Relaxed structures: Mg2Pt6B

One point defect at a time was put into Mg2Pt6B: B vacancy; Mg vacancy; Mg-on-Pt antisite. The perfect cell has 36 atoms. Its lattice was held, and the atoms relaxed.

Mg2Pt6B (Fm-3m), relaxed in r2SCAN+D3(BJ)-ATM:
{"group": "Fm-3m", "cell": {"a": 8.061}, "sites": [["B", "4a", 0, 0, 0], ["Mg", "8c", 0.25, 0.25, 0.25], ["Pt", "24e", 0, 0, 0.2575]]}

A neutral B vacancy in Mg2Pt6B (Fm-3m), 36-atom cell, relaxed in r2SCAN:
{"group": "Pm-3m", "cell": {"a": 8.08}, "sites": [["B", "3c", 0, 0.5, 0.5], ["Mg", "8g", 0.2474, 0.2474, 0.2474], ["Pt", "6e", 0, 0, 0.2469], ["Pt", "6f", 0.2571, 0.5, 0.5], ["Pt", "12h", 0, 0.2407, 0.5]]}

A neutral B vacancy in Mg2Pt6B (Fm-3m), 36-atom cell, relaxed in PBEsol:
{"group": "Pm-3m", "cell": {"a": 8.046}, "sites": [["B", "3c", 0, 0.5, 0.5], ["Mg", "8g", 0.2474, 0.2474, 0.2474], ["Pt", "6e", 0, 0, 0.2467], ["Pt", "6f", 0.2574, 0.5, 0.5], ["Pt", "12h", 0, 0.2403, 0.5]]}

A neutral B vacancy in Mg2Pt6B (Fm-3m), 36-atom cell, relaxed in r2SCAN+D3(BJ)-ATM:
{"group": "Pm-3m", "cell": {"a": 8.061}, "sites": [["B", "3c", 0, 0.5, 0.5], ["Mg", "8g", 0.2474, 0.2474, 0.2474], ["Pt", "6e", 0, 0, 0.2469], ["Pt", "6f", 0.2572, 0.5, 0.5], ["Pt", "12h", 0, 0.2407, 0.5]]}

A neutral Mg vacancy in Mg2Pt6B (Fm-3m), 36-atom cell, relaxed in r2SCAN:
{"group": "P-43m", "cell": {"a": 8.08}, "sites": [["B", "4e", 0.2525, 0.2525, 0.7475], ["Mg", "1a", 0, 0, 0], ["Mg", "3c", 0, 0.5, 0.5], ["Mg", "3d", 0, 0, 0.5], ["Pt", "12i", 0.0067, 0.2501, 0.2501], ["Pt", "12i", 0.2512, 0.2512, 0.4911]]}

A neutral Mg vacancy in Mg2Pt6B (Fm-3m), 36-atom cell, relaxed in PBEsol:
{"group": "P-43m", "cell": {"a": 8.046}, "sites": [["B", "4e", 0.252, 0.252, 0.748], ["Mg", "1a", 0, 0, 0], ["Mg", "3c", 0, 0.5, 0.5], ["Mg", "3d", 0, 0, 0.5], ["Pt", "12i", 0.0072, 0.2503, 0.2503], ["Pt", "12i", 0.2517, 0.2517, 0.4911]]}

A neutral Mg vacancy in Mg2Pt6B (Fm-3m), 36-atom cell, relaxed in r2SCAN+D3(BJ)-ATM:
{"group": "P-43m", "cell": {"a": 8.061}, "sites": [["B", "4e", 0.2524, 0.2524, 0.7476], ["Mg", "1a", 0, 0, 0], ["Mg", "3c", 0, 0.5, 0.5], ["Mg", "3d", 0, 0, 0.5], ["Pt", "12i", 0.0068, 0.2501, 0.2501], ["Pt", "12i", 0.2513, 0.2513, 0.4911]]}

A neutral Mg-on-Pt antisite in Mg2Pt6B (Fm-3m), 36-atom cell, relaxed in r2SCAN:
{"group": "P4mm", "cell": {"a": 8.08, "c": 8.08}, "sites": [["B", "1a", 0, 0, 0.9984], ["B", "1b", 0.5, 0.5, 0.0231], ["B", "2c", 0, 0.5, 0.4981], ["Mg", "1b", 0.5, 0.5, 0.7375], ["Mg", "4d", 0.2406, 0.2406, 0.7494], ["Mg", "4d", 0.2508, 0.2508, 0.2486], ["Pt", "1a", 0, 0, 0.2548], ["Pt", "1a", 0, 0, 0.7402], ["Pt", "1b", 0.5, 0.5, 0.2719], ["Pt", "2c", 0, 0.5, 0.2413], ["Pt", "2c", 0, 0.5, 0.7562], ["Pt", "4e", 0, 0.2436, 0.4956], ["Pt", "4e", 0, 0.2591, 0.0005], ["Pt", "4f", 0.2471, 0.5, 0.9926], ["Pt", "4f", 0.2581, 0.5, 0.509]]}

A neutral Mg-on-Pt antisite in Mg2Pt6B (Fm-3m), 36-atom cell, relaxed in PBEsol:
{"group": "P4mm", "cell": {"a": 8.046, "c": 8.046}, "sites": [["B", "1a", 0, 0, 0.9983], ["B", "1b", 0.5, 0.5, 0.0215], ["B", "2c", 0, 0.5, 0.4982], ["Mg", "1b", 0.5, 0.5, 0.7373], ["Mg", "4d", 0.2413, 0.2413, 0.7495], ["Mg", "4d", 0.251, 0.251, 0.2488], ["Pt", "1a", 0, 0, 0.2553], ["Pt", "1a", 0, 0, 0.7401], ["Pt", "1b", 0.5, 0.5, 0.2711], ["Pt", "2c", 0, 0.5, 0.2411], ["Pt", "2c", 0, 0.5, 0.7566], ["Pt", "4e", 0, 0.2431, 0.496], ["Pt", "4e", 0, 0.2591, 0.0005], ["Pt", "4f", 0.2464, 0.5, 0.9937], ["Pt", "4f", 0.2581, 0.5, 0.5077]]}

A neutral Mg-on-Pt antisite in Mg2Pt6B (Fm-3m), 36-atom cell, relaxed in r2SCAN+D3(BJ)-ATM:
{"group": "P4mm", "cell": {"a": 8.061, "c": 8.061}, "sites": [["B", "1a", 0, 0, 0.9983], ["B", "1b", 0.5, 0.5, 0.0227], ["B", "2c", 0, 0.5, 0.4981], ["Mg", "1b", 0.5, 0.5, 0.7376], ["Mg", "4d", 0.2408, 0.2408, 0.7494], ["Mg", "4d", 0.2509, 0.2509, 0.2486], ["Pt", "1a", 0, 0, 0.2549], ["Pt", "1a", 0, 0, 0.7401], ["Pt", "1b", 0.5, 0.5, 0.2717], ["Pt", "2c", 0, 0.5, 0.2412], ["Pt", "2c", 0, 0.5, 0.7563], ["Pt", "4e", 0, 0.2435, 0.4956], ["Pt", "4e", 0, 0.2591, 0.0006], ["Pt", "4f", 0.247, 0.5, 0.9925], ["Pt", "4f", 0.2583, 0.5, 0.5091]]}
